Crystal record: YCd2Si2 (P-3m1)

This crystal was built from YAl2Si2 (P-3m1) by replacing Al by Cd.

We optimised the atoms and lattice with plane-wave PBEsol in our DFT code, keeping the symmetry. For comparison we relaxed it with the machine-learned potential PET-OMat-S.

Computing times, on virtual CPUs of a shared Intel Xeon (Granite Rapids) server
Method | k-points | One run
PBEsol (our DFT code) | 11×11×6 | 65 s on 1 CPU
r2SCAN (VASP) | 11×11×6 | not given
PET-OMat-S | n/a | under 1 s on 1 CPU
One run is the wall time to compute the 5-atom cell from scratch, at fixed geometry with those k-points, plus any analysis of its bands, orbitals and charges, which differs between methods.

The density of states is a broadened average over interpolated bands, and can be 20% or more from the value at the Fermi level itself.

The crystal is trigonal (P-3m1). Its primitive cell in fractional coordinates:
a, b, c = 4.314, 4.314, 6.708 Å; α, β, γ = 90°, 90°, 120°
Cd 0.6667 0.3333 0.3522
Cd 0.3333 0.6667 0.6478
Si 0.6667 0.3333 0.7689
Si 0.3333 0.6667 0.2311
Y 0 0 0

Property | Method and value
Formation energy (eV/atom) | PBEsol gives −0.222, PET-OMat-S gives −0.183
Volume per atom (Å³) | PBEsol gives 21.63, PET-OMat-S gives 22.49
Bulk modulus (GPa) | PET-OMat-S gives 66
Density of states at E_F (states/eV per atom) | PBEsol gives 0.35

It has no band gap in PBEsol, and the states at the Fermi level are mainly Si p and Y d.

At 0 K, PET-OMat-S finds no imaginary vibration in a supercell of 40 atoms.